Relaxed structures: Mn2Co4GeSb

Biaxial strain was applied to Mn2Co4GeSb in the (0001) plane. Positive strain is tensile. Indices refer to the conventional cell of the ordered crystal (R-3m). On the cubic axes of the simpler crystal in which Ge and Sb aren't told apart, (0001) is of the type {111}. The atoms and the rest of the lattice relaxed, so that the only stress is the imposed one.

Mn2Co4GeSb (R-3m), -1% biaxial strain in the (0001) plane, spin-polarized, relaxed in LDA (VASP):
{"group": "R-3m", "cell": {"a": 4.008, "c": 20.08}, "sites": [["Co", "6c", 0, 0, 0.128], ["Co", "6c", 0, 0, 0.3803], ["Ge", "3b", 0, 0, 0.5], ["Mn", "6c", 0, 0, 0.2474], ["Sb", "3a", 0, 0, 0]]}

Mn2Co4GeSb (R-3m), -2% biaxial strain in the (0001) plane, spin-polarized, relaxed in LDA (VASP):
{"group": "R-3m", "cell": {"a": 3.968, "c": 20.259}, "sites": [["Co", "6c", 0, 0, 0.1281], ["Co", "6c", 0, 0, 0.3816], ["Ge", "3b", 0, 0, 0.5], ["Mn", "6c", 0, 0, 0.2472], ["Sb", "3a", 0, 0, 0]]}

Mn2Co4GeSb (R-3m), -3% biaxial strain in the (0001) plane, spin-polarized, relaxed in LDA (VASP):
{"group": "R-3m", "cell": {"a": 3.927, "c": 20.478}, "sites": [["Co", "6c", 0, 0, 0.1283], ["Co", "6c", 0, 0, 0.3831], ["Ge", "3b", 0, 0, 0.5], ["Mn", "6c", 0, 0, 0.247], ["Sb", "3a", 0, 0, 0]]}

Mn2Co4GeSb (R-3m), -3% biaxial strain in the (0001) plane, other dimensions held, spin-polarized, relaxed in LDA (VASP):
{"group": "R-3m", "cell": {"a": 3.927, "c": 19.921}, "sites": [["Co", "6c", 0, 0, 0.1281], ["Co", "6c", 0, 0, 0.3818], ["Ge", "3b", 0, 0, 0.5], ["Mn", "6c", 0, 0, 0.2477], ["Sb", "3a", 0, 0, 0]]}
